Cubic CuGaIn4O8 from first principles

CuGaIn4O8 was derived from CuGaAl4O8 (F-43m; itself made from ZnAl2O4 by substitution) by replacing Al by In.

VASP relaxed the cell in LDA, with PBE PAW potentials (O, Cu, Ga_d, In_d), a 520 eV cutoff, Gaussian smearing of 0.1 eV. A copy was also relaxed with the machine-learned potential MACE-MPA-0.

Computing times, on virtual CPUs of a shared server
Method | k-points | One run
LDA (VASP) | 6×6×6 | 3.7 min on 4 CPUs
r2SCAN (VASP) | 6×6×6 | 7.9 min on 8 CPUs
MACE-MPA-0 | n/a | under 1 s on 1 CPU
One run is the wall time to compute the 14-atom cell from scratch, at fixed geometry with those k-points, plus any analysis of its bands, orbitals and charges, which differs between methods.

The density of states is a broadened average over interpolated bands, and can be 20% or more from the value at the Fermi level itself. The orbitals' densities at the program's own Fermi level add up to more than the LDA density of states. Two such values in three are over 10% too low, and some by half. LDA often misses the gap of magnetic compounds like this one. The spins were started parallel, and another order may lie lower.

Formation energy (eV/atom): LDA gives −1.711, MACE-MPA-0 gives −1.521
Spin moment per atom (μB): LDA gives 0.02
Volume per atom (Å³): LDA gives 12.34, MACE-MPA-0 gives 13.18
Bulk modulus (GPa): MACE-MPA-0 gives 122
Density of states within 0.4 eV of E_F (states/eV per atom): LDA gives 0.21

It has no band gap in LDA, and the states at the Fermi level are mainly Cu d and O p.

At 0 K, MACE-MPA-0 finds no imaginary vibration at the zone centre.

{"space_group": "F-43m (No. 216)", "abc_angstrom": [8.841, 8.841, 8.841], "angles": [90, 90, 90], "sites": [["O", "16e", 0.1189, 0.1189, 0.8811], ["O", "16e", 0.1259, 0.1259, 0.3741], ["In", "16e", 0.1231, 0.1231, 0.1231], ["Cu", "4d", 0.25, 0.25, 0.75], ["Ga", "4b", 0, 0, 0.5]]}